Computed properties of Mn2HgSn (Pmmm)

This crystal was modelled from Mn2HgGe (Pmmm; itself made from TiAl by substitution) by replacing Ge by Sn.

How was it computed?
Our DFT code relaxed the cell in PBE, with our DFT code's soft PAW datasets, plane waves to 420 eV, Gaussian smearing of 0.1 eV. That geometry also served for r2SCAN (VASP). A copy was also relaxed with the machine-learned potential PET-OMat-S.

Computing times, on virtual CPUs of a shared Intel Xeon (Granite Rapids) server
Method | k-points | One run
PBE (our DFT code) | 12×10×6 | 2.8 min on 1 CPU
r2SCAN (VASP) | 12×10×6 | not given
PET-OMat-S | n/a | under 1 s on 1 CPU
One run is the wall time to compute the 4-atom cell from scratch, at fixed geometry with those k-points, plus any analysis of its bands, orbitals and charges, which differs between methods.

The density of states is a broadened average over interpolated bands, and can be 20% or more from the value at the Fermi level itself. The formation energy's elemental references include antiferromagnetic fcc Mn. The Fermi velocity is from interpolated bands, which at times puts it 10 to 20% too low. Bulk Mn2HgSn was computed with parallel spins. At its relaxed geometry under PBE, the lower of two antiparallel starts ends about 45 meV per magnetic atom lower, so the moment, gap and stability given are not the ground state's.

Where are the atoms?
The crystal is orthorhombic (Pmmm). Its primitive cell in extended XYZ format, in Å:
4
Lattice="3.11 0 0 0 3.8796 0 0 0 6.0112" pbc="T T T"
Mn 1.555 1.94 1.522
Mn 1.555 1.94 4.489
Sn 0 0 3.006
Hg 0 0 0

What does the calculation predict?
Formation energy (eV/atom): PBE gives 0.286, PET-OMat-S gives 0.260
Spin moment per atom (μB): PBE gives 1.73, r2SCAN gives 1.96
Volume per atom (Å³): PBE gives 18.13, PET-OMat-S gives 18.04
Bulk modulus (GPa): PET-OMat-S gives 52
Density of states at E_F (states/eV per atom): PBE gives 0.80, r2SCAN gives 0.61
Highest phonon at Γ (cm⁻¹): PBE gives 175, PET-OMat-S gives 188
Mean Fermi velocity (10⁵ m/s): PBE gives 3.3, r2SCAN gives 4.0

It has no band gap in PBE, and the states at the Fermi level are mainly Mn d.

What is known of its stability?
At 0 K, PBE finds no imaginary vibration at the zone centre. In PBE it is unstable against its elements.